Crystal record: AlAgCu2 (P2/m)

This crystal was built from NiAgCu2 (P2/m; itself made from Cu by substitution) by replacing Ni by Al.

The geometry is from PBE (VASP, 500 eV cutoff) under symmetry constraints. Values from the machine-learned potential PET-OMat-S follow a separate relaxation.

Computing times, on virtual CPUs of a shared server
Method | k-points | One run
PBE (VASP) | 8×13×8 | 1.9 min on 1 CPU
r2SCAN (VASP) | 8×13×8 | 8.4 min on 2 CPUs
PET-OMat-S | n/a | under 1 s on 1 CPU
One run is the wall time to compute the 4-atom cell from scratch, at fixed geometry with those k-points, plus any analysis of its bands, orbitals and charges, which differs between methods.

The density of states is a broadened average over interpolated bands, and can be 20% or more from the value at the Fermi level itself. The Fermi velocity is from interpolated bands, which at times puts it 10 to 20% too low.

The crystal is monoclinic (P2/m). Its primitive cell in extended XYZ format, in Å:
4
Lattice="4.5425 0 0.1721 0 2.8908 0 -1.3527 0 4.2908" pbc="T T T"
Al 0 0 0
Cu 1.595 0 2.231
Cu -0.676 1.445 2.145
Ag 2.271 1.445 0.086

At 0 K, PET-OMat-S finds no imaginary vibration in a supercell of 64 atoms.

Property | PBE | PET-OMat-S
Formation energy (eV/atom) | −0.041 | −0.045
Volume per atom (Å³) | 14.25 | 14.14
Bulk modulus (GPa) | n/a | 116
Density of states at E_F (states/eV per atom) | 0.29 | n/a
Mean Fermi velocity (10⁵ m/s) | 9.0 | n/a

It has no band gap in PBE. Local-orbital PBE in the program SIESTA has no result, as its relaxation didn't settle in 14 steps.